Relaxed structures: Ti2FeAuCo2Al2

Biaxial strain was applied to Ti2FeAuCo2Al2 in the (001) plane. Positive strain is tensile. The atoms and the rest of the lattice relaxed, so that the only stress is the imposed one.

Ti2FeAuCo2Al2 (P-4m2), -1.5% biaxial strain in the (001) plane, spin-polarized, relaxed in PBEsol:
{"group": "P-4m2", "cell": {"a": 3.95, "c": 6.582}, "sites": [["Al", "2g", 0, 0.5, 0.234], ["Au", "1c", 0.5, 0.5, 0.5], ["Co", "1b", 0.5, 0.5, 0], ["Co", "1d", 0, 0, 0.5], ["Fe", "1a", 0, 0, 0], ["Ti", "2g", 0, 0.5, 0.7767]]}

Ti2FeAuCo2Al2 (P-4m2), -0.75% biaxial strain in the (001) plane, spin-polarized, relaxed in PBEsol:
{"group": "P-4m2", "cell": {"a": 3.98, "c": 6.522}, "sites": [["Al", "2g", 0, 0.5, 0.2348], ["Au", "1c", 0.5, 0.5, 0.5], ["Co", "1b", 0.5, 0.5, 0], ["Co", "1d", 0, 0, 0.5], ["Fe", "1a", 0, 0, 0], ["Ti", "2g", 0, 0.5, 0.7764]]}

Ti2FeAuCo2Al2 (P-4m2), +0.75% biaxial strain in the (001) plane, spin-polarized, relaxed in PBEsol:
{"group": "P-4m2", "cell": {"a": 4.04, "c": 6.406}, "sites": [["Al", "2g", 0, 0.5, 0.2363], ["Au", "1c", 0.5, 0.5, 0.5], ["Co", "1b", 0.5, 0.5, 0], ["Co", "1d", 0, 0, 0.5], ["Fe", "1a", 0, 0, 0], ["Ti", "2g", 0, 0.5, 0.776]]}

Ti2FeAuCo2Al2 (P-4m2), +1.5% biaxial strain in the (001) plane, spin-polarized, relaxed in PBEsol:
{"group": "P-4m2", "cell": {"a": 4.07, "c": 6.346}, "sites": [["Al", "2g", 0, 0.5, 0.237], ["Au", "1c", 0.5, 0.5, 0.5], ["Co", "1b", 0.5, 0.5, 0], ["Co", "1d", 0, 0, 0.5], ["Fe", "1a", 0, 0, 0], ["Ti", "2g", 0, 0.5, 0.7759]]}

Ti2FeAuCo2Al2 (P-4m2), +1.5% biaxial strain in the (001) plane, other dimensions held, spin-polarized, relaxed in PBEsol:
{"group": "P-4m2", "cell": {"a": 4.07, "c": 6.464}, "sites": [["Al", "2g", 0, 0.5, 0.2361], ["Au", "1c", 0.5, 0.5, 0.5], ["Co", "1b", 0.5, 0.5, 0], ["Co", "1d", 0, 0, 0.5], ["Fe", "1a", 0, 0, 0], ["Ti", "2g", 0, 0.5, 0.7764]]}
